Relaxed structures: WFe2B3

One point defect at a time was put into WFe2B3: B vacancy (site 2 of 4); W vacancy. The perfect cell has 36 atoms. Its lattice was held, and the atoms relaxed.

A neutral B vacancy (site 2 of 4) in WFe2B3 (Amm2), 36-atom cell, spin-polarized, relaxed in PBE:
35
Lattice="0 -4.5863 3.969 0 -4.5863 -3.969 8.8909 0 0" pbc="T T T"
Fe 3.027 -4.586 -2.878
Fe 5.878 -4.586 -2.903
Fe 8.873 -4.586 -2.893
W 1.515 -6.101 -1.167
W 1.515 -3.072 -1.167
Fe 4.454 -6.104 -1.122
W 7.371 -6.061 -1.149
Fe 4.454 -3.069 -1.122
W 7.371 -3.111 -1.149
B 3.046 -7.641 -0.519
B 5.845 -7.637 -0.517
B 8.886 -7.638 -0.483
B 3.057 -4.586 -0.489
B 5.853 -4.586 -0.481
B 3.046 -1.532 -0.519
B 5.845 -1.536 -0.517
B 8.886 -1.534 -0.483
B 8.876 -4.586 -0.429
B 1.526 -7.645 0.529
B 7.368 -7.619 0.53
B 1.501 -4.586 0.548
B 7.368 -1.553 0.53
B 1.526 -1.528 0.529
B 4.447 -7.646 0.568
B 4.473 -4.586 0.603
B 4.447 -1.527 0.568
Fe 0.007 -6.146 1.125
Fe 3.024 -6.122 1.1
Fe 5.862 -6.131 1.11
Fe 3.024 -3.051 1.1
Fe 0.007 -3.026 1.125
Fe 5.862 -3.042 1.11
W 1.511 -4.586 2.79
Fe 4.455 -4.586 2.831
W 7.361 -4.586 2.757

A neutral W vacancy in WFe2B3 (Amm2), 36-atom cell, spin-polarized, relaxed in PBE:
35
Lattice="0 -4.5863 3.969 0 -4.5863 -3.969 8.8909 0 0" pbc="T T T"
Fe 5.919 -4.586 -2.93
Fe 8.847 -4.586 -2.93
Fe 3.033 -4.586 -2.841
W 1.487 -6.115 -1.161
W 7.364 -6.124 -1.165
W 1.487 -3.057 -1.161
W 7.364 -3.049 -1.165
Fe 4.476 -6.124 -1.113
Fe 4.476 -3.049 -1.113
B 5.893 -7.723 -0.558
B 5.893 -1.45 -0.558
B 8.855 -7.691 -0.511
B 3.043 -7.626 -0.497
B 3.049 -4.586 -0.502
B 3.043 -1.547 -0.497
B 8.855 -1.482 -0.511
B 5.856 -4.586 -0.437
B 8.874 -4.586 -0.401
B 7.366 -7.72 0.444
B 7.366 -1.452 0.444
B 1.491 -7.642 0.536
B 1.491 -1.531 0.536
B 4.482 -7.653 0.553
B 1.516 -4.586 0.551
B 4.45 -4.586 0.612
B 7.364 -4.586 0.597
B 4.482 -1.519 0.553
Fe 3.029 -6.14 1.096
Fe 5.903 -6.106 1.144
Fe 8.842 -6.1 1.147
Fe 5.903 -3.067 1.144
Fe 8.842 -3.073 1.147
Fe 3.029 -3.032 1.096
W 1.558 -4.586 2.801
Fe 4.405 -4.586 2.849
